Relaxed structures: Hf2ZrCN2

In Hf2ZrCN2, one Hf atom in 8 (next to 3 C and 3 N) was replaced by Ti, Mo or Bi. All runs used one cell of 24 atoms, in which the atoms and the lattice relaxed.

Ti substituting for Hf (next to 3 C and 3 N) in Hf2ZrCN2 (P3m1), 1 in 8, relaxed in r2SCAN:
{"group": "P3m1", "cell": {"a": 6.469, "c": 7.914}, "sites": [["C", "1c", "2/3", "1/3", 0.8387], ["C", "3d", 0.164, 0.3281, 0.8418], ["Hf", "1c", "2/3", "1/3", 0.3357], ["Hf", "3d", 0.1655, 0.3309, 0.3312], ["Hf", "3d", 0.5005, 0.001, 0.9979], ["N", "1a", 0, 0, 0.4873], ["N", "1b", "1/3", "2/3", 0.1732], ["N", "3d", 0.0006, 0.5003, 0.4871], ["N", "3d", 0.3329, 0.1664, 0.173], ["Ti", "1a", 0, 0, 0.9868], ["Zr", "1b", "1/3", "2/3", 0.6716], ["Zr", "3d", 0.3319, 0.1659, 0.6712]]}

Ti substituting for Hf (next to 3 C and 3 N) in Hf2ZrCN2 (P3m1), 1 in 8, relaxed in PBE:
{"group": "P3m1", "cell": {"a": 6.49, "c": 7.933}, "sites": [["C", "1c", "2/3", "1/3", 0.8378], ["C", "3d", 0.1639, 0.3277, 0.8409], ["Hf", "1c", "2/3", "1/3", 0.3356], ["Hf", "3d", 0.1655, 0.331, 0.3313], ["Hf", "3d", 0.5006, 0.0011, 0.9982], ["N", "1a", 0, 0, 0.4891], ["N", "1b", "1/3", "2/3", 0.1725], ["N", "3d", 0.0006, 0.5003, 0.4889], ["N", "3d", 0.3323, 0.1661, 0.172], ["Ti", "1a", 0, 0, 0.9872], ["Zr", "1b", "1/3", "2/3", 0.6715], ["Zr", "3d", 0.332, 0.166, 0.6709]]}

Mo substituting for Hf (next to 3 C and 3 N) in Hf2ZrCN2 (P3m1), 1 in 8, relaxed in r2SCAN:
{"group": "P3m1", "cell": {"a": 6.476, "c": 7.905}, "sites": [["C", "1c", "2/3", "1/3", 0.8392], ["C", "3d", 0.167, 0.3339, 0.8389], ["Hf", "1c", "2/3", "1/3", 0.3385], ["Hf", "3d", 0.1646, 0.3291, 0.3285], ["Hf", "3d", 0.5009, 0.0018, 0.9995], ["Mo", "1a", 0, 0, 0.9811], ["N", "1a", 0, 0, 0.4883], ["N", "1b", "1/3", "2/3", 0.1722], ["N", "3d", 0.0004, 0.5002, 0.4874], ["N", "3d", 0.34, 0.17, 0.1747], ["Zr", "1b", "1/3", "2/3", 0.6759], ["Zr", "3d", 0.3292, 0.1646, 0.6726]]}

Mo substituting for Hf (next to 3 C and 3 N) in Hf2ZrCN2 (P3m1), 1 in 8, relaxed in PBE:
{"group": "P3m1", "cell": {"a": 6.495, "c": 7.926}, "sites": [["C", "1c", "2/3", "1/3", 0.8382], ["C", "3d", 0.166, 0.332, 0.839], ["Hf", "1c", "2/3", "1/3", 0.3384], ["Hf", "3d", 0.1647, 0.3294, 0.3291], ["Hf", "3d", 0.501, 0.0021, 0.9998], ["Mo", "1a", 0, 0, 0.9807], ["N", "1a", 0, 0, 0.4898], ["N", "1b", "1/3", "2/3", 0.1716], ["N", "3d", 0.0004, 0.5002, 0.4888], ["N", "3d", 0.3388, 0.1694, 0.1735], ["Zr", "1b", "1/3", "2/3", 0.6758], ["Zr", "3d", 0.3298, 0.1649, 0.6717]]}

Bi substituting for Hf (next to 3 C and 3 N) in Hf2ZrCN2 (P3m1), 1 in 8, relaxed in r2SCAN:
{"group": "P3m1", "cell": {"a": 6.567, "c": 8.035}, "sites": [["Bi", "1a", 0, 0, 0.9836], ["C", "1c", "2/3", "1/3", 0.8405], ["C", "3d", 0.1735, 0.3469, 0.832], ["Hf", "1c", "2/3", "1/3", 0.3426], ["Hf", "3d", 0.167, 0.3339, 0.3349], ["Hf", "3d", 0.5005, 0.001, 0.9964], ["N", "1a", 0, 0, 0.4855], ["N", "1b", "1/3", "2/3", 0.173], ["N", "3d", 0.0054, 0.5027, 0.4892], ["N", "3d", 0.3546, 0.1773, 0.186], ["Zr", "1b", "1/3", "2/3", 0.6592], ["Zr", "3d", 0.3378, 0.1689, 0.6666]]}

Bi substituting for Hf (next to 3 C and 3 N) in Hf2ZrCN2 (P3m1), 1 in 8, relaxed in PBE:
{"group": "P3m1", "cell": {"a": 6.588, "c": 8.058}, "sites": [["Bi", "1a", 0, 0, 0.9848], ["C", "1c", "2/3", "1/3", 0.839], ["C", "3d", 0.1736, 0.3472, 0.8309], ["Hf", "1c", "2/3", "1/3", 0.3427], ["Hf", "3d", 0.1671, 0.3341, 0.3351], ["Hf", "3d", 0.5003, 0.0006, 0.9964], ["N", "1a", 0, 0, 0.4875], ["N", "1b", "1/3", "2/3", 0.1724], ["N", "3d", 0.0044, 0.5022, 0.4907], ["N", "3d", 0.3539, 0.177, 0.1852], ["Zr", "1b", "1/3", "2/3", 0.659], ["Zr", "3d", 0.3371, 0.1686, 0.6665]]}
